Relaxed structures: Rb2Au6SnGe

In Rb2Au6SnGe, every Au atom was replaced by Cu or Ag. Each began in the structure of Rb2Au6SnGe, and the atoms and the lattice relaxed within its symmetry.

Rb2Cu6SnGe (R3m), relaxed in PBEsol (GPAW):
{"group": "R3m", "cell": {"a": 6.506, "c": 17.328}, "sites": [["Cu", "9b", 0.1992, 0.3983, 0.3638], ["Cu", "9b", 0.2072, 0.4143, 0.8221], ["Ge", "3a", 0, 0, 0.8031], ["Rb", "3a", 0, 0, 0.52], ["Rb", "3a", 0, 0, 0.9857], ["Sn", "3a", 0, 0, 0.2873]]}

Rb2Ag6SnGe (R3m), relaxed in r2SCAN (VASP) (doubtful):
{"group": "R3m", "cell": {"a": 7.155, "c": 18.185}, "sites": [["Ag", "9b", 0.0599, 0.53, 0.9764], ["Ag", "9b", 0.0648, 0.5324, 0.5009], ["Ge", "3a", 0, 0, 0.2025], ["Rb", "3a", 0, 0, 0.0119], ["Rb", "3a", 0, 0, 0.4894], ["Sn", "3a", 0, 0, 0.7103]]}

Rb2Ag6SnGe (R3m), relaxed in PBEsol (GPAW):
{"group": "R3m", "cell": {"a": 7.088, "c": 17.832}, "sites": [["Ag", "9b", 0.1956, 0.3912, 0.3589], ["Ag", "9b", 0.2003, 0.4006, 0.8292], ["Ge", "3a", 0, 0, 0.7999], ["Rb", "3a", 0, 0, 0.5131], ["Rb", "3a", 0, 0, 0.9875], ["Sn", "3a", 0, 0, 0.289]]}

Rb2Cu6SnGe (R3m), held on the lattice of Rb2Au6SnGe, relaxed in r2SCAN (VASP):
{"group": "R3m", "cell": {"a": 7.024, "c": 18.466}, "sites": [["Cu", "9b", 0.0798, 0.5399, 0.4981], ["Cu", "9b", 0.085, 0.5425, 0.9772], ["Ge", "3a", 0, 0, 0.206], ["Rb", "3a", 0, 0, 0.0115], ["Rb", "3a", 0, 0, 0.4934], ["Sn", "3a", 0, 0, 0.7094]]}

Rb2Cu6SnGe (R3m), held on the lattice of Rb2Au6SnGe, relaxed in PBEsol (GPAW):
{"group": "R3m", "cell": {"a": 7.022, "c": 17.992}, "sites": [["Cu", "9b", 0.2067, 0.4133, 0.833], ["Cu", "9b", 0.2077, 0.4155, 0.3572], ["Ge", "3a", 0, 0, 0.7959], ["Rb", "3a", 0, 0, 0.5078], ["Rb", "3a", 0, 0, 0.9889], ["Sn", "3a", 0, 0, 0.2907]]}
